Triclinic Cs2Rb2Fe3O5 from first principles

The starting structure is that of Cs2K2Cd3O5 (P-1), with Cd replaced by Fe, K replaced by Cs, and Cs replaced by Rb.

VASP relaxed the atoms and the lattice in PBE+U, with PBE PAW potentials (O, Fe_pv, Rb_sv, Cs_sv), a 520 eV cutoff, Gaussian smearing of 0.05 eV, U = 5.3 eV on Fe d and 3×3×3 k-points along the computed cell's own vectors. r2SCAN was run once at that geometry, with no U, from the same starting spins. The spins are collinear and spin–orbit coupling is left out, so no moment has an orbital part. An atom's moment is the part within a sphere round it, so the atoms' moments needn't add up to the cell's. In a test, such moments on V to Ni lay typically 0.2 to 0.4 μB from measured ordered moments. In a test, a search of spin orders like the one below ended with antiparallel spins for three in four known antiferromagnets, and with parallel ones for seven in eight ferromagnets.

Computing times, on virtual CPUs of a shared Intel Xeon server
Method | k-points | Work | Runs | Total CPU time
PBE+U (VASP) | 3×3×3 | 1 cell of 24 atoms, relaxed | 11 | 20 h
r2SCAN (VASP) | 3×3×3 | 1 cell of 24 atoms, fixed geometry | 1 | 3 h
A total includes any relaxation, mostly from another method's geometry, and further runs for band edges, spin states, other properties or references, whose cells and meshes can differ.

The atoms moved far, or the cell changed much in shape, as it relaxed. So its bonds may not be those of the starting structure. The PBE+U formation energy is against the pure elements, each relaxed by the same method but with no U on Fe. It includes the fitted corrections of Wang et al. (2021) that the Materials Project uses: −0.687 eV for each O and −2.256 eV for each Fe. In a test on known compounds, such values lay typically 0.05 eV per atom from measured enthalpies, and over 0.18 in one case of ten. It doesn't show whether the crystal is stable against other compounds.

Net spin moment of the 24-atom cell: PBE+U gives 0.00 μB, r2SCAN gives 0.00 μB
Formation energy: PBE+U gives −1.418 eV/atom
Volume: PBE+U gives 22.22 Å³ per atom

In PBE+U the state given has antiparallel spins that cancel, and a gap at the computed k-points. Its spins started with sizes of 5 μB on Fe. The crystal was first relaxed from a start with parallel spins, and two other patterns of signs were then tried at that geometry. The lower lay 28 meV per atom of Fe below the first state, so it was relaxed in its turn and is the one given. The first had parallel spins, with a net moment of 24.00 μB for this cell. An order that wasn't tried may lie lower. The relaxation kept the symmetry of the atoms and their starting spins. Any distortions of under 0.02 Å were then averaged out.

The crystal is triclinic (P-1). Its 24-atom cell in POSCAR format:
Cs2Rb2Fe3O5
1.0
8.4181 -0.0334 -0.1264
3.6868 7.3518 -0.7385
3.1513 2.0394 8.3636
O Fe Rb Cs
10 6 4 4
Direct
0.8163 0.8002 0.8647
0.2953 0.3894 0.3596
0.1837 0.1998 0.1353
0.3717 0.9908 0.4295
0.6283 0.0092 0.5705
0.2356 0.269 0.749
0.7047 0.6106 0.6404
0.7644 0.731 0.251
0.625 0.154 0.0645
0.375 0.846 0.9355
0.6166 0.806 0.4697
0.271 0.1065 0.9423
0.388 0.1712 0.222
0.729 0.8935 0.0577
0.3834 0.194 0.5303
0.612 0.8288 0.778
0.053 0.6119 0.6016
0.592 0.2731 0.7454
0.408 0.7269 0.2546
0.947 0.3881 0.3984
0.1232 0.9654 0.7198
0.1881 0.5758 0.0423
0.8119 0.4242 0.9577
0.8768 0.0346 0.2802

Spin moments in μB, in the same order of atoms:
PBE+U: −0.03 −0.07 0.03 −0.03 0.03 0.04 0.07 −0.04 −0.11 0.11 3.66 3.66 −3.68 −3.66 −3.66 3.68 0.00 0.00 0.00 0.00 0.00 0.00 0.00 0.00
r2SCAN: −0.03 −0.17 0.03 −0.06 0.06 0.05 0.17 −0.05 −0.21 0.21 3.50 3.48 −3.57 −3.48 −3.50 3.57 0.00 0.00 0.00 0.00 0.00 0.01 −0.01 0.00